Relaxed structures: Mg2SO

Biaxial strain was applied to Mg2SO in the (001) plane. Positive strain is tensile. The atoms and the rest of the lattice relaxed, so that the only stress is the imposed one.

Mg2SO (P4/mmm), relaxed in PBEsol (VASP):
{"group": "P4/mmm", "cell": {"a": 3.401, "c": 4.756}, "sites": [["Mg", "1a", 0, 0, 0], ["Mg", "1d", 0.5, 0.5, 0.5], ["O", "1c", 0.5, 0.5, 0], ["S", "1b", 0, 0, 0.5]]}

Mg2SO (P4/mmm), -1% biaxial strain in the (001) plane, relaxed in PBEsol (VASP):
{"group": "P4/mmm", "cell": {"a": 3.367, "c": 4.781}, "sites": [["Mg", "1a", 0, 0, 0], ["Mg", "1d", 0.5, 0.5, 0.5], ["O", "1c", 0.5, 0.5, 0], ["S", "1b", 0, 0, 0.5]]}

Mg2SO (P4/mmm), -0.5% biaxial strain in the (001) plane, relaxed in PBEsol (VASP):
{"group": "P4/mmm", "cell": {"a": 3.384, "c": 4.769}, "sites": [["Mg", "1a", 0, 0, 0], ["Mg", "1d", 0.5, 0.5, 0.5], ["O", "1c", 0.5, 0.5, 0], ["S", "1b", 0, 0, 0.5]]}

Mg2SO (P4/mmm), +0.5% biaxial strain in the (001) plane, relaxed in PBEsol (VASP):
{"group": "P4/mmm", "cell": {"a": 3.418, "c": 4.744}, "sites": [["Mg", "1a", 0, 0, 0], ["Mg", "1d", 0.5, 0.5, 0.5], ["O", "1c", 0.5, 0.5, 0], ["S", "1b", 0, 0, 0.5]]}

Mg2SO (P4/mmm), +1% biaxial strain in the (001) plane, relaxed in PBEsol (VASP):
{"group": "P4/mmm", "cell": {"a": 3.435, "c": 4.732}, "sites": [["Mg", "1a", 0, 0, 0], ["Mg", "1d", 0.5, 0.5, 0.5], ["O", "1c", 0.5, 0.5, 0], ["S", "1b", 0, 0, 0.5]]}

Mg2SO (P4/mmm), +1% biaxial strain in the (001) plane, other dimensions held, relaxed in PBEsol (VASP):
{"group": "P4/mmm", "cell": {"a": 3.435, "c": 4.756}, "sites": [["Mg", "1a", 0, 0, 0], ["Mg", "1d", 0.5, 0.5, 0.5], ["O", "1c", 0.5, 0.5, 0], ["S", "1b", 0, 0, 0.5]]}
